Relaxed structures: Ni3Sn4

Biaxial strain was applied to Ni3Sn4 in the (001) plane. Positive strain is tensile. The atoms and the rest of the lattice relaxed, so that the only stress is the imposed one.

Ni3Sn4 (C2/m), -0.5% biaxial strain in the (001) plane, relaxed in PBEsol (VASP):
{"group": "C2/m", "cell": {"a": 12.056, "b": 4.014, "c": 5.209, "beta": 105.23}, "sites": [["Ni", "2a", 0, 0, 0], ["Ni", "4i", 0.2159, 0, 0.3358], ["Sn", "4i", 0.072, 0.5, 0.3126], ["Sn", "4i", 0.1713, 0, 0.8111]]}

Ni3Sn4 (C2/m), +0.5% biaxial strain in the (001) plane, relaxed in PBEsol (VASP):
{"group": "C2/m", "cell": {"a": 12.177, "b": 4.054, "c": 5.167, "beta": 105.35}, "sites": [["Ni", "2a", 0, 0, 0], ["Ni", "4i", 0.2157, 0, 0.3362], ["Sn", "4i", 0.0729, 0.5, 0.3126], ["Sn", "4i", 0.1711, 0, 0.8109]]}

Ni3Sn4 (C2/m), +1% biaxial strain in the (001) plane, relaxed in PBEsol (VASP):
{"group": "C2/m", "cell": {"a": 12.238, "b": 4.074, "c": 5.147, "beta": 105.43}, "sites": [["Ni", "2a", 0, 0, 0], ["Ni", "4i", 0.2156, 0, 0.3364], ["Sn", "4i", 0.0734, 0.5, 0.3126], ["Sn", "4i", 0.171, 0, 0.8108]]}

Ni3Sn4 (C2/m), +1% biaxial strain in the (001) plane, other dimensions held, relaxed in PBEsol (VASP):
{"group": "C2/m", "cell": {"a": 12.238, "b": 4.074, "c": 5.191, "beta": 105.43}, "sites": [["Ni", "2a", 0, 0, 0], ["Ni", "4i", 0.2158, 0, 0.3363], ["Sn", "4i", 0.0732, 0.5, 0.3126], ["Sn", "4i", 0.1712, 0, 0.8112]]}
